Relaxed structures: Hf3ZrSe4Te4

Biaxial strain was applied to a sheet of Hf3ZrSe4Te4 in its plane. Positive strain is tensile. Only the atoms relaxed in the strained cells.

A sheet of Hf3ZrSe4Te4, -3% biaxial strain in its plane, relaxed in PBE (VASP):
12
Lattice="7.496 0 0 -3.748 6.4917 0 0 0 16.3715" pbc="T T F"
Te 3.748 0 6.46
Te 1.882 3.251 6.455
Te 5.614 3.251 6.455
Te 3.748 6.482 6.455
Zr 0 2.164 8.378
Hf 3.748 2.16 8.374
Hf -1.871 5.412 8.374
Hf 1.871 5.412 8.374
Se 1.895 1.07 9.918
Se 5.601 1.07 9.918
Se 3.748 4.328 9.896
Se 0 4.352 9.918

A sheet of Hf3ZrSe4Te4, -1.5% biaxial strain in its plane, relaxed in PBE (VASP):
12
Lattice="7.6119 0 0 -3.8059 6.5921 0 0 0 16.3715" pbc="T T F"
Te 3.806 0 6.482
Te 1.91 3.3 6.479
Te 5.702 3.3 6.479
Te 3.806 6.584 6.479
Zr 0 2.197 8.384
Hf 3.806 2.194 8.374
Hf -1.9 5.495 8.374
Hf 1.9 5.495 8.374
Se 1.927 1.085 9.893
Se 5.685 1.085 9.893
Se 0 4.422 9.893
Se 3.806 4.395 9.869

A sheet of Hf3ZrSe4Te4, +1.5% biaxial strain in its plane, relaxed in PBE (VASP):
12
Lattice="7.8437 0 0 -3.9219 6.7929 0 0 0 16.3715" pbc="T T F"
Te 3.922 0 6.528
Te -1.962 3.397 6.536
Te 1.962 3.397 6.536
Te -3.922 6.792 6.536
Zr 0 2.264 8.4
Hf 3.922 2.263 8.371
Hf -1.96 5.661 8.371
Hf 1.96 5.661 8.371
Se 1.991 1.115 9.837
Se 5.852 1.115 9.837
Se 3.922 4.529 9.813
Se 0 4.564 9.837

A sheet of Hf3ZrSe4Te4, +3% biaxial strain in its plane, relaxed in PBE (VASP):
12
Lattice="7.9596 0 0 -3.9798 6.8932 0 0 0 16.3715" pbc="T T F"
Te 3.98 0 6.557
Te 1.993 3.448 6.564
Te 5.967 3.448 6.564
Te 3.98 6.89 6.564
Zr 0 2.298 8.402
Hf 3.98 2.296 8.372
Hf -1.989 5.745 8.372
Hf 1.989 5.745 8.372
Se 2.018 1.133 9.806
Se 5.942 1.133 9.806
Se 0 4.628 9.806
Se 3.98 4.596 9.79
